Relaxed structures: LaRu2As2

One point defect at a time was put into LaRu2As2: La-on-Ru antisite; La vacancy; Ru interstitial. The perfect cell has 25 atoms. Its lattice was held, and the atoms relaxed.

LaRu2As2 (I4/mmm), relaxed in r2SCAN:
{"group": "I4/mmm", "cell": {"a": 4.174, "c": 10.957}, "sites": [["As", "4e", 0, 0, 0.362], ["La", "2a", 0, 0, 0], ["Ru", "4d", 0, 0.5, 0.25]]}

A neutral La-on-Ru antisite in LaRu2As2 (I4/mmm), 25-atom cell, relaxed in r2SCAN:
{"group": "I-4", "cell": {"a": 9.334, "c": 10.957}, "sites": [["As", "4e", 0, 0, 0.3721], ["As", "8g", 0.0888, 0.2919, 0.8592], ["As", "8g", 0.114, 0.2697, 0.12], ["La", "2a", 0, 0, 0], ["La", "2c", 0, 0.5, 0.25], ["La", "8g", 0.0972, 0.3017, 0.5085], ["Ru", "2d", 0, 0.5, 0.75], ["Ru", "8g", 0.0988, 0.8052, 0.2565], ["Ru", "8g", 0.1044, 0.7973, 0.7283]]}

A neutral La-on-Ru antisite in LaRu2As2 (I4/mmm), 25-atom cell, relaxed in PBEsol:
{"group": "I-4", "cell": {"a": 9.326, "c": 10.511}, "sites": [["As", "4e", 0, 0, 0.3734], ["As", "8g", 0.0937, 0.2931, 0.8621], ["As", "8g", 0.111, 0.2738, 0.1134], ["La", "2a", 0, 0, 0], ["La", "2c", 0, 0.5, 0.25], ["La", "8g", 0.097, 0.3019, 0.5075], ["Ru", "2d", 0, 0.5, 0.75], ["Ru", "8g", 0.0994, 0.8029, 0.257], ["Ru", "8g", 0.1035, 0.7988, 0.7351]]}

A neutral La vacancy in LaRu2As2 (I4/mmm), 25-atom cell, relaxed in r2SCAN:
{"group": "I4/m", "cell": {"a": 9.334, "c": 10.957}, "sites": [["As", "4e", 0, 0, 0.3691], ["As", "16i", 0.0975, 0.2957, 0.1408], ["La", "8h", 0.109, 0.3074, 0.5], ["Ru", "4d", 0, 0.5, 0.25], ["Ru", "16i", 0.0999, 0.8005, 0.258]]}

A neutral La vacancy in LaRu2As2 (I4/mmm), 25-atom cell, relaxed in PBEsol:
{"group": "I4/m", "cell": {"a": 9.326, "c": 10.511}, "sites": [["As", "4e", 0, 0, 0.3703], ["As", "16i", 0.0983, 0.2963, 0.135], ["La", "8h", 0.103, 0.3051, 0.5], ["Ru", "4d", 0, 0.5, 0.25], ["Ru", "16i", 0.0999, 0.7997, 0.2557]]}

A neutral Ru interstitial in LaRu2As2 (I4/mmm), 25-atom cell, relaxed in r2SCAN:
{"group": "C2/m", "cell": {"a": 13.2, "b": 10.957, "c": 9.334, "beta": 135.0}, "sites": [["As", "4h", 0, 0.3473, 0.5], ["As", "8j", 0.1023, 0.1334, 0.9036], ["As", "8j", 0.1891, 0.3589, 0.2908], ["La", "2c", 0, 0, 0.5], ["La", "4i", 0.1095, 0.5, 0.8654], ["La", "4i", 0.2033, 0, 0.302], ["Ru", "2b", 0, 0.5, 0], ["Ru", "4g", 0, 0.2381, 0], ["Ru", "8j", 0.102, 0.2366, 0.4024], ["Ru", "8j", 0.2021, 0.2424, 0.8036]]}

A neutral Ru interstitial in LaRu2As2 (I4/mmm), 25-atom cell, relaxed in PBEsol:
{"group": "C2/m", "cell": {"a": 13.189, "b": 10.511, "c": 9.326, "beta": 135.0}, "sites": [["As", "4h", 0, 0.3533, 0.5], ["As", "8j", 0.101, 0.1294, 0.9014], ["As", "8j", 0.192, 0.3622, 0.2934], ["La", "2c", 0, 0, 0.5], ["La", "4i", 0.1102, 0.5, 0.8691], ["La", "4i", 0.2057, 0, 0.3042], ["Ru", "2b", 0, 0.5, 0], ["Ru", "4g", 0, 0.2359, 0], ["Ru", "8j", 0.1013, 0.2403, 0.4018], ["Ru", "8j", 0.2017, 0.2435, 0.8029]]}
